Relaxed structures: WNb2C3

Biaxial strain was applied to WNb2C3 in the (0001) plane. Positive strain is tensile. Indices refer to the conventional cell of the ordered crystal (P-3m1). On the cubic axes of the simpler crystal in which Nb and W aren't told apart, (0001) is of the type {111}. The atoms and the rest of the lattice relaxed, so that the only stress is the imposed one.

WNb2C3 (P-3m1), -2% biaxial strain in the (0001) plane, relaxed in PBE (VASP):
{"group": "P-3m1", "cell": {"a": 3.082, "c": 7.83}, "sites": [["C", "1a", 0, 0, 0], ["C", "2d", "1/3", "2/3", 0.3392], ["Nb", "2d", "1/3", "2/3", 0.8331], ["W", "1b", 0, 0, 0.5]]}

WNb2C3 (P-3m1), -1% biaxial strain in the (0001) plane, relaxed in PBE (VASP):
{"group": "P-3m1", "cell": {"a": 3.114, "c": 7.761}, "sites": [["C", "1a", 0, 0, 0], ["C", "2d", "1/3", "2/3", 0.3396], ["Nb", "2d", "1/3", "2/3", 0.8323], ["W", "1b", 0, 0, 0.5]]}

WNb2C3 (P-3m1), +1% biaxial strain in the (0001) plane, relaxed in PBE (VASP):
{"group": "P-3m1", "cell": {"a": 3.176, "c": 7.637}, "sites": [["C", "1a", 0, 0, 0], ["C", "2d", "1/3", "2/3", 0.3402], ["Nb", "2d", "1/3", "2/3", 0.8313], ["W", "1b", 0, 0, 0.5]]}

WNb2C3 (P-3m1), +2% biaxial strain in the (0001) plane, relaxed in PBE (VASP):
{"group": "P-3m1", "cell": {"a": 3.208, "c": 7.581}, "sites": [["C", "1a", 0, 0, 0], ["C", "2d", "1/3", "2/3", 0.3404], ["Nb", "2d", "1/3", "2/3", 0.8311], ["W", "1b", 0, 0, 0.5]]}

WNb2C3 (P-3m1), +2% biaxial strain in the (0001) plane, other dimensions held, relaxed in PBE (VASP):
{"group": "P-3m1", "cell": {"a": 3.208, "c": 7.696}, "sites": [["C", "1a", 0, 0, 0], ["C", "2d", "1/3", "2/3", 0.3405], ["Nb", "2d", "1/3", "2/3", 0.8314], ["W", "1b", 0, 0, 0.5]]}
